Relaxed structures: Ni3Sn

Films of Ni3Sn with (111) faces were cut to different thicknesses. Each has the bulk's composition, and bare surfaces. The in-plane lattice was held at the bulk's, and all atoms relaxed.

The (111) surface of Ni3Sn (Pm-3m), 4.2 Å film, relaxed in r2SCAN (VASP):
8
Lattice="5.2206 0 0 -2.6103 4.5211 0 0 0 15.1233" pbc="T T F"
Sn 2.61 1.507 6.248
Ni 0 1.52 6.624
Ni -1.294 3.761 6.624
Ni 1.294 3.761 6.624
Ni 1.317 0.76 8.499
Ni 3.904 0.76 8.499
Ni 2.61 3.001 8.499
Sn 0 3.014 8.876

The (111) surface of Ni3Sn (Pm-3m), 4.2 Å film, relaxed in PBEsol (VASP):
8
Lattice="5.2008 0 0 -2.6004 4.5041 0 0 0 15.1233" pbc="T T F"
Sn 2.6 1.501 6.259
Ni 0 1.515 6.622
Ni -1.288 3.746 6.622
Ni 1.288 3.746 6.622
Ni 1.312 0.758 8.501
Ni 3.889 0.758 8.501
Ni 2.6 2.989 8.501
Sn 0 3.003 8.865

The (111) surface of Ni3Sn (Pm-3m), 6.4 Å film, relaxed in r2SCAN (VASP):
12
Lattice="5.2206 0 0 -2.6103 4.5211 0 0 0 17.2465" pbc="T T F"
Sn 2.61 1.507 6.313
Ni 0 1.453 6.598
Ni -1.352 3.795 6.598
Ni 1.352 3.795 6.598
Ni 1.305 0.754 8.623
Ni 3.915 0.754 8.623
Sn 0 3.014 8.623
Ni 2.61 3.014 8.623
Ni 2.61 0.055 10.649
Ni 1.352 2.233 10.649
Ni 3.868 2.233 10.649
Sn 0 0 10.934

The (111) surface of Ni3Sn (Pm-3m), 6.4 Å film, relaxed in PBEsol (VASP):
12
Lattice="5.2008 0 0 -2.6004 4.5041 0 0 0 17.2465" pbc="T T F"
Sn 2.6 1.501 6.329
Ni 0 1.449 6.603
Ni -1.345 3.779 6.603
Ni 1.345 3.779 6.603
Ni 1.3 0.751 8.623
Ni 3.901 0.751 8.623
Sn 0 3.003 8.623
Ni 2.6 3.003 8.623
Ni 2.6 0.052 10.644
Ni 1.345 2.226 10.644
Ni 3.855 2.226 10.644
Sn 0 0 10.918

The (111) surface of Ni3Sn (Pm-3m), 8.5 Å film, relaxed in r2SCAN (VASP):
16
Lattice="5.2206 0 0 -2.6103 4.5211 0 0 0 19.3698" pbc="T T F"
Sn 2.61 1.507 6.275
Ni 0 1.467 6.603
Ni -1.34 3.787 6.603
Ni 1.34 3.787 6.603
Ni 1.334 0.77 8.604
Ni 3.887 0.77 8.604
Ni 2.61 2.981 8.604
Sn 0 3.014 8.67
Sn 0 0 10.7
Ni 2.61 0.033 10.766
Ni 1.334 2.244 10.766
Ni 3.887 2.244 10.766
Ni 0 1.547 12.766
Ni -1.271 3.748 12.766
Ni 1.271 3.748 12.766
Sn 2.61 1.507 13.095

The (111) surface of Ni3Sn (Pm-3m), 8.5 Å film, relaxed in PBEsol (VASP):
16
Lattice="5.2008 0 0 -2.6004 4.5041 0 0 0 19.3698" pbc="T T F"
Sn 2.6 1.501 6.297
Ni 0 1.463 6.612
Ni -1.333 3.773 6.612
Ni 1.333 3.773 6.612
Ni 1.328 0.767 8.611
Ni 3.873 0.767 8.611
Ni 2.6 2.971 8.611
Sn 0 3.003 8.671
Sn 0 0 10.699
Ni 2.6 0.032 10.759
Ni 1.328 2.236 10.759
Ni 3.873 2.236 10.759
Ni 0 1.54 12.757
Ni -1.267 3.734 12.757
Ni 1.267 3.734 12.757
Sn 2.6 1.501 13.073
